Crystal record: Ti2Pd3AlCl2 (I-4m2)

Ti2Pd3AlCl2 was derived from Ti2Pd3AlI2 (I-4m2; itself made from Pd5AlI2 by substitution) by replacing I by Cl.

How was it computed?
We optimised the atoms and lattice with plane-wave PBE+D3(BJ), keeping the symmetry. We then ran r2SCAN+rVV10 on the result.

Computing times, on virtual CPUs of a shared Intel Xeon (Granite Rapids) server
Method | k-points | One run
PBE+D3(BJ) | 9×9×9 | 1.7 min on 2 CPUs
r2SCAN+rVV10 | 9×9×9 | 2.9 min on 1 CPU
One run is the wall time to compute the 8-atom cell from scratch, at fixed geometry with those k-points, plus any analysis of its bands, orbitals and charges, which differs between methods.

An atom moved by 0.9 Å as the cell relaxed, so its bonds may not be those that it was built with. The cell's proportions changed by 27% as it relaxed. A machine-learned potential finds that this structure, once disturbed, distorts and gains at least 161 meV per atom. The density of states is a broadened average over interpolated bands, and can be 20% or more from the value at the Fermi level itself.

Where are the atoms?
The crystal is tetragonal (I-4m2). Its primitive cell in extended XYZ format, in Å:
8
Lattice="0 -3.3765 0 -3.3765 0 0 1.6883 -1.6883 -12.8508" pbc="T T T"
Al -1.688 -1.688 0
Ti 0 -1.688 -9.532
Ti 0 -1.688 -3.319
Pd -1.688 -3.377 -10.687
Pd -1.688 -3.377 -2.164
Pd 0 0 0
Cl -1.688 -1.688 -7.779
Cl 0 -3.377 -5.072

What does the calculation predict?
Property | Method and value
Formation energy (eV/atom) | PBE+D3(BJ) gives −0.700
Volume per atom (Å³) | PBE+D3(BJ) gives 18.31
Density of states at E_F (states/eV per atom) | PBE+D3(BJ) gives 0.61, r2SCAN+rVV10 gives 0.51

It has no band gap in PBE+D3(BJ).